Relaxed structures: MoN

One point defect at a time was put into strained MoN: Mo vacancy (site 1 of 2); Mo vacancy (site 2 of 2); C interstitial. The perfect cell has 32 atoms. Its lattice was held, and the atoms relaxed.

MoN (P63/mmc), under -1% of biaxial strain in the (0001) plane, relaxed in PBE (VASP):
{"group": "P6_3/mmc", "cell": {"a": 2.827, "c": 11.484}, "sites": [["Mo", "2a", 0, 0, 0], ["Mo", "2b", 0, 0, 0.25], ["N", "4f", "1/3", "2/3", 0.6295]]}

A neutral Mo vacancy (site 1 of 2) in MoN (P63/mmc), under -1% of biaxial strain in the (0001) plane, 32-atom cell, relaxed in PBE (VASP):
{"group": "P-6m2", "cell": {"a": 5.653, "c": 11.484}, "sites": [["Mo", "1b", 0, 0, 0.5], ["Mo", "2g", 0, 0, 0.2344], ["Mo", "3j", 0.0024, 0.5012, 0], ["Mo", "3k", 0.5008, 0.0017, 0.5], ["Mo", "6n", 0.5013, 0.0027, 0.2478], ["N", "2h", "1/3", "2/3", 0.3791], ["N", "2i", "2/3", "1/3", 0.1165], ["N", "6n", 0.1669, 0.3338, 0.1237], ["N", "6n", 0.3337, 0.1669, 0.3811]]}

A neutral Mo vacancy (site 2 of 2) in MoN (P63/mmc), under -1% of biaxial strain in the (0001) plane, 32-atom cell, relaxed in PBE (VASP):
{"group": "P-3m1", "cell": {"a": 5.653, "c": 11.484}, "sites": [["Mo", "1a", 0, 0, 0], ["Mo", "2c", 0, 0, 0.2581], ["Mo", "3e", 0, 0.5, 0], ["Mo", "3f", 0, 0.5, 0.5], ["Mo", "6i", 0.0045, 0.5023, 0.252], ["N", "2d", "1/3", "2/3", 0.627], ["N", "2d", "1/3", "2/3", 0.8689], ["N", "6i", 0.1664, 0.3328, 0.131], ["N", "6i", 0.1677, 0.3354, 0.3715]]}

A neutral C interstitial in MoN (P63/mmc), under -1% of biaxial strain in the (0001) plane, 32-atom cell, relaxed in PBE (VASP):
{"group": "P3m1", "cell": {"a": 5.653, "c": 11.484}, "sites": [["C", "1a", 0, 0, 0.3341], ["Mo", "1b", "1/3", "2/3", 0.0019], ["Mo", "1b", "1/3", "2/3", 0.2524], ["Mo", "1b", "1/3", "2/3", 0.5019], ["Mo", "1b", "1/3", "2/3", 0.7545], ["Mo", "3d", 0.3299, 0.165, 0.7567], ["Mo", "3d", 0.335, 0.1675, 0.0012], ["Mo", "3d", 0.3425, 0.1713, 0.2427], ["Mo", "3d", 0.3657, 0.1829, 0.5144], ["N", "1a", 0, 0, 0.1228], ["N", "1a", 0, 0, 0.4475], ["N", "1c", "2/3", "1/3", 0.643], ["N", "1c", "2/3", "1/3", 0.8742], ["N", "3d", 0.0076, 0.5038, 0.1263], ["N", "3d", 0.1669, 0.3338, 0.8745], ["N", "3d", 0.1678, 0.3357, 0.6346], ["N", "3d", 0.501, 0.0021, 0.3721]]}
